Relaxed structures: HgSe

Films of HgSe with (001) faces were cut to different thicknesses. Each has the bulk's composition, and bare surfaces. The in-plane lattice was held at the bulk's, and all atoms relaxed.

The (001) surface of HgSe (Pmmn), 6.4 Å film, relaxed in PBEsol:
12
Lattice="4.3378 0 0 0 13.5799 0 0 0 18.0714" pbc="T T F"
Se 2.169 4.301 7.275
Hg 2.169 6.79 7.271
Se 2.169 9.279 7.275
Se 2.169 0 7.48
Hg 0 4.953 8.856
Hg 0 8.627 8.856
Hg 2.169 1.837 9.215
Hg 2.169 11.743 9.215
Se 0 6.79 10.592
Hg 0 0 10.801
Se 0 2.489 10.797
Se 0 11.091 10.797

The (001) surface of HgSe (Pmmn), 12.8 Å film, relaxed in PBEsol:
24
Lattice="4.3378 0 0 0 13.5799 0 0 0 24.4851" pbc="T T F"
Se 2.169 4.338 7.637
Hg 2.169 6.79 7.591
Se 2.169 9.242 7.637
Se 2.169 0 7.949
Hg 0 4.491 9.253
Hg 0 9.089 9.253
Hg 2.169 1.642 9.851
Hg 2.169 11.938 9.851
Se 0 6.79 10.698
Se 0 2.535 11.161
Se 0 11.045 11.161
Hg 0 0 12.232
Hg 2.169 6.79 12.253
Se 2.169 4.255 13.324
Se 2.169 9.325 13.324
Se 2.169 0 13.787
Hg 0 5.148 14.634
Hg 0 8.432 14.634
Hg 2.169 2.299 15.232
Hg 2.169 11.281 15.232
Se 0 6.79 16.537
Se 0 2.452 16.848
Se 0 11.128 16.848
Hg 0 0 16.895

The (001) surface of HgSe (Pmmn), 19.2 Å film, relaxed in PBEsol:
36
Lattice="4.3378 0 0 0 13.5799 0 0 0 30.8989" pbc="T T F"
Hg 2.169 6.79 7.915
Se 2.169 4.338 7.958
Se 2.169 9.242 7.958
Se 2.169 0 8.326
Hg 0 4.516 9.564
Hg 0 9.064 9.564
Hg 2.169 1.679 10.191
Hg 2.169 11.901 10.191
Se 0 6.79 11.024
Se 0 2.605 11.518
Se 0 10.975 11.518
Hg 0 0 12.35
Hg 2.169 6.79 12.622
Se 2.169 4.402 13.849
Se 2.169 9.178 13.849
Se 2.169 0 13.874
Hg 0 4.917 15.193
Hg 0 8.663 15.193
Hg 2.169 1.873 15.706
Hg 2.169 11.707 15.706
Se 0 6.79 17.025
Se 0 2.388 17.05
Se 0 11.192 17.05
Hg 0 0 18.277
Hg 2.169 6.79 18.549
Se 2.169 4.185 19.381
Se 2.169 9.395 19.381
Se 2.169 0 19.875
Hg 0 5.111 20.707
Hg 0 8.469 20.707
Hg 2.169 2.274 21.335
Hg 2.169 11.306 21.335
Se 0 6.79 22.573
Se 0 2.452 22.941
Se 0 11.128 22.941
Hg 0 0 22.984
